Crystal record: TiTaZn4 (P4/mmm)

This crystal was derived from TiVZn4 (P4/mmm) by replacing V by Ta.

r2SCAN: meta-GGA DFT (our DFT code), gave the structure
HSE06: hybrid DFT (our DFT code), relaxed for itself

Computing times, on virtual CPUs of a shared AMD EPYC server
Method | k-points | One run
r2SCAN (our DFT code) | 13×13×3 | 28 s on 1 CPU
r2SCAN+SOC (our DFT code) | 13×13×3 | 47 s on 1 CPU
OFR2 (VASP) | 13×13×3 | not given
HSE06 (our DFT code) | 11×11×3 | 28 s on 4 CPUs
HSEsol+SOC (our DFT code) | 11×11×3 | 64 s on 12 CPUs
PBEsol+DMFT (w2dynamics) | 16×16×4 | not given
One run is the wall time to compute the 6-atom cell from scratch, at fixed geometry with those k-points, plus any analysis of its bands, orbitals and charges, which differs between methods. DMFT's k-points and times are for primitive cells, which can have fewer atoms, and one run covers its bands and all the iterations of its loop.

The plasma energy is the unscreened one, from the bands' slopes on the Fermi surface, which was sampled on a fine grid of its own, and not on the k-mesh. It is not the plasmon's energy, which is shifted by transitions between bands. Among metals that have been measured, Drude fits to optical data mostly come within 10% of such values for simple and noble metals. They are up to about 40% lower for transition metals and their compounds, and lower still for strongly correlated ones. The mean over directions is a root mean square, and can be far from the value in any one direction: here the values in the basal plane and along c differ by a factor of up to 1.6. Spin-orbit coupling can matter with Ta: in tests on metals with 5d elements, it lowered the plasma energy by 5% typically and 17% at most. The resistivity is only the part that phonons cause in a perfect, ordered crystal, by the Boltzmann equation with harmonic phonons and no thermal expansion. In tests, half of 74 compounds measured 1.1 to 2 times r2SCAN's value, or 1.2 to 2.1 times PBEsol's, in part from their defects. A quarter measured more, carbides often several times as much, and a few about a third less than was computed. Spin-orbit coupling is left out, and can matter with Ta: in tests with Ta, W, Re, Ir and Pt, leaving it out put the resistivity 4 to 36% low. The mean over directions is the inverse of the mean conductivity, and is near a polycrystal's value. HSE06 tends to make a metal's bands too wide and its moments too large, so a GGA is often nearer to measurement.

The crystal is tetragonal (P4/mmm). Its primitive cell in POSCAR format:
TiTaZn4
1.0
2.8404 0 0
0 2.8404 0
0 0 11.0486
Ti Ta Zn
1 1 4
Direct
0 0 0
0.5 0.5 0.5
0 0 0.3218
0 0 0.6782
0.5 0.5 0.1701
0.5 0.5 0.8299

At 0 K, r2SCAN finds no imaginary vibration in a supercell of 300 atoms.

Property | Method and value
Formation energy (eV/atom) | r2SCAN gives −0.139, HSE06 gives −0.112
Volume per atom (Å³) | r2SCAN gives 14.86, HSE06 gives 15.29
Resistivity from phonons at 300 K (mean over directions), in μΩ cm | r2SCAN gives 12.4
Drude plasma energy (mean over directions), in eV | r2SCAN gives 4.83

It has no band gap in r2SCAN. It has none in HSE06 or HSEsol+SOC either. Dynamical mean-field theory (PBEsol+DMFT in w2dynamics; U = 3.7 eV and J = 0.57 eV on Ti d) describes the paramagnet at 600 K. Such results depend on U and J. The paramagnet is a Fermi liquid. It has a mass enhancement of 1.4 and no large unscreened d moment.